Relaxed structures: MnBi2Te4

One point defect at a time was put into a sheet of MnBi2Te4: Te vacancy (next to 3 Mn); Te vacancy (next to 3 Bi). The perfect cell has 28 atoms. Its lattice was held, and the atoms relaxed.

A sheet of MnBi2Te4, spin-polarized, relaxed in PBEsol (GPAW):
28
Lattice="8.5023 0 0 -4.2512 7.3632 0 0 0 23.797" pbc="T T F"
Te 0 0 6.52
Te 4.251 0 6.52
Te -2.126 3.682 6.52
Te 2.126 3.682 6.52
Bi 2.126 1.227 8.265
Bi 6.377 1.227 8.265
Bi 0 4.909 8.265
Bi 4.251 4.909 8.265
Te 0 2.454 10.41
Te 4.251 2.454 10.41
Te -2.126 6.136 10.41
Te 2.126 6.136 10.41
Mn 0 0 11.898
Mn 4.251 0 11.898
Mn -2.126 3.682 11.898
Mn 2.126 3.682 11.898
Te 2.126 1.227 13.387
Te 6.377 1.227 13.387
Te 0 4.909 13.387
Te 4.251 4.909 13.387
Bi 0 2.454 15.532
Bi 4.251 2.454 15.532
Bi -2.126 6.136 15.532
Bi 2.126 6.136 15.532
Te 0 0 17.277
Te 4.251 0 17.277
Te -2.126 3.682 17.277
Te 2.126 3.682 17.277

A neutral Te vacancy (next to 3 Mn) in a sheet of MnBi2Te4, 28-atom cell, spin-polarized, relaxed in PBEsol (GPAW):
27
Lattice="8.5023 0 0 -4.2512 7.3632 0 0 0 23.797" pbc="T T F"
Te -2.126 3.682 6.455
Te 0.008 0.004 6.608
Te 4.244 0.004 6.608
Te 2.126 3.673 6.608
Bi 6.377 1.273 8.282
Bi -0.04 4.886 8.282
Bi 4.291 4.886 8.282
Bi 2.126 1.227 8.41
Te 2.126 6.136 10.266
Te 0.044 2.429 10.557
Te 4.207 2.429 10.557
Te -2.126 6.187 10.557
Mn 2.126 3.844 11.851
Mn 0.141 7.282 11.851
Mn 4.111 7.282 11.851
Mn -2.126 3.682 11.998
Te 6.377 1.189 13.393
Te 0.033 4.928 13.393
Te 4.218 4.928 13.393
Bi 0.177 2.353 15.415
Bi 4.075 2.353 15.415
Bi -2.126 6.34 15.415
Bi 2.126 6.136 15.585
Te -2.126 3.682 16.909
Te 0.022 0.013 17.271
Te 4.229 0.013 17.271
Te 2.126 3.656 17.271

A neutral Te vacancy (next to 3 Bi) in a sheet of MnBi2Te4, 28-atom cell, spin-polarized, relaxed in PBEsol (GPAW):
27
Lattice="8.5023 0 0 -4.2512 7.3632 0 0 0 23.797" pbc="T T F"
Te 0 0 6.524
Te -2.125 3.682 6.529
Te 2.125 3.682 6.529
Te 0 7.362 6.529
Bi 2.13 1.23 8.271
Bi 6.372 1.23 8.271
Bi 0 4.909 8.278
Bi 4.251 4.904 8.271
Te 0 2.461 10.421
Te 4.251 2.454 10.427
Te -2.12 6.133 10.421
Te 2.12 6.133 10.421
Mn 0 0 11.913
Mn -2.089 3.703 11.905
Mn 2.089 3.703 11.905
Mn 0 7.321 11.905
Te 2.136 1.233 13.357
Te 6.366 1.233 13.357
Te 4.251 4.897 13.357
Te 0 4.909 13.488
Bi 0 2.286 15.527
Bi -2.271 6.22 15.527
Bi 2.271 6.22 15.527
Bi 4.251 2.454 15.567
Te -2.091 3.702 17.202
Te 2.091 3.702 17.202
Te 0 7.323 17.202
